Relaxed structures: Sc2GaAlN4

In Sc2GaAlN4, one Al atom in 4 was replaced by Ge or In. All runs used one cell of 32 atoms, in which the atoms and the lattice relaxed.

Sc2GaAlN4 (I-4), relaxed in LDA (CP2K):
{"group": "I-4", "cell": {"a": 4.644, "c": 9.064}, "sites": [["Al", "2c", 0, 0.5, 0.25], ["Ga", "2a", 0, 0, 0], ["N", "8g", 0.2243, 0.7435, 0.1281], ["Sc", "2b", 0, 0, 0.5], ["Sc", "2d", 0, 0.5, 0.75]]}

Ge substituting for Al in Sc2GaAlN4 (I-4), 1 in 4, relaxed in r2SCAN (our DFT code):
{"group": "I-4", "cell": {"a": 6.656, "c": 18.232}, "sites": [["Al", "2a", 0, 0, 0], ["Al", "2c", 0, 0.5, 0.25], ["Al", "2d", 0, 0.5, 0.75], ["Ga", "8g", 0.246, 0.2516, 0.8742], ["Ge", "2b", 0, 0, 0.5], ["N", "8g", 0.01, 0.7327, 0.689], ["N", "8g", 0.0107, 0.2332, 0.939], ["N", "8g", 0.0126, 0.2293, 0.4396], ["N", "8g", 0.0128, 0.7315, 0.1883], ["Sc", "4e", 0, 0, 0.2497], ["Sc", "4f", 0, 0.5, 0.5008], ["Sc", "8g", 0.2488, 0.7506, 0.8745]]}

Ge substituting for Al in Sc2GaAlN4 (I-4), 1 in 4, relaxed in PBEsol (our DFT code):
{"group": "I-4", "cell": {"a": 6.636, "c": 18.211}, "sites": [["Al", "2a", 0, 0, 0], ["Al", "2c", 0, 0.5, 0.25], ["Al", "2d", 0, 0.5, 0.75], ["Ga", "8g", 0.246, 0.2516, 0.8742], ["Ge", "2b", 0, 0, 0.5], ["N", "8g", 0.009, 0.734, 0.6889], ["N", "8g", 0.0098, 0.2345, 0.939], ["N", "8g", 0.0118, 0.2306, 0.4395], ["N", "8g", 0.012, 0.7328, 0.1883], ["Sc", "4e", 0, 0, 0.2498], ["Sc", "4f", 0, 0.5, 0.5007], ["Sc", "8g", 0.2488, 0.7506, 0.8745]]}

Ge substituting for Al in Sc2GaAlN4 (I-4), 1 in 4, relaxed in LDA (CP2K):
{"group": "I-4", "cell": {"a": 6.591, "c": 18.032}, "sites": [["Al", "2a", 0, 0, 0], ["Al", "2c", 0, 0.5, 0.25], ["Al", "2d", 0, 0.5, 0.75], ["Ga", "8g", 0.2463, 0.252, 0.8744], ["Ge", "2b", 0, 0, 0.5], ["N", "8g", 0.0085, 0.7338, 0.6892], ["N", "8g", 0.0093, 0.2344, 0.9392], ["N", "8g", 0.0114, 0.229, 0.44], ["N", "8g", 0.0116, 0.7322, 0.1883], ["Sc", "4e", 0, 0, 0.2495], ["Sc", "4f", 0, 0.5, 0.5005], ["Sc", "8g", 0.249, 0.7504, 0.8745]]}

In substituting for Al in Sc2GaAlN4 (I-4), 1 in 4, relaxed in r2SCAN (our DFT code):
{"group": "I-4", "cell": {"a": 6.682, "c": 18.482}, "sites": [["Al", "2a", 0, 0, 0], ["Al", "2c", 0, 0.5, 0.25], ["Al", "2d", 0, 0.5, 0.75], ["Ga", "8g", 0.2443, 0.2454, 0.872], ["In", "2b", 0, 0, 0.5], ["N", "8g", 0.0096, 0.2562, 0.4303], ["N", "8g", 0.0105, 0.7291, 0.6881], ["N", "8g", 0.0111, 0.7388, 0.1927], ["N", "8g", 0.0126, 0.232, 0.9392], ["Sc", "4e", 0, 0, 0.2546], ["Sc", "4f", 0, 0.5, 0.0003], ["Sc", "8g", 0.2425, 0.7558, 0.8724]]}

In substituting for Al in Sc2GaAlN4 (I-4), 1 in 4, relaxed in PBEsol (our DFT code):
{"group": "I-4", "cell": {"a": 6.661, "c": 18.443}, "sites": [["Al", "2a", 0, 0, 0], ["Al", "2c", 0, 0.5, 0.25], ["Al", "2d", 0, 0.5, 0.75], ["Ga", "8g", 0.2441, 0.2455, 0.8721], ["In", "2b", 0, 0, 0.5], ["N", "8g", 0.0091, 0.2569, 0.4304], ["N", "8g", 0.0096, 0.7302, 0.688], ["N", "8g", 0.0102, 0.7399, 0.1926], ["N", "8g", 0.0118, 0.2332, 0.9391], ["Sc", "4e", 0, 0, 0.2546], ["Sc", "4f", 0, 0.5, 0.0002], ["Sc", "8g", 0.2426, 0.7556, 0.8725]]}

In substituting for Al in Sc2GaAlN4 (I-4), 1 in 4, relaxed in LDA (CP2K):
{"group": "I-4", "cell": {"a": 6.616, "c": 18.3}, "sites": [["Al", "2a", 0, 0, 0], ["Al", "2c", 0, 0.5, 0.25], ["Al", "2d", 0, 0.5, 0.75], ["Ga", "8g", 0.2434, 0.2452, 0.8719], ["In", "2b", 0, 0, 0.5], ["N", "8g", 0.009, 0.2575, 0.4302], ["N", "8g", 0.0091, 0.7297, 0.6881], ["N", "8g", 0.0097, 0.7398, 0.1929], ["N", "8g", 0.0112, 0.2328, 0.9393], ["Sc", "4e", 0, 0, 0.2548], ["Sc", "4f", 0, 0.5, 0.0001], ["Sc", "8g", 0.2425, 0.7558, 0.8724]]}
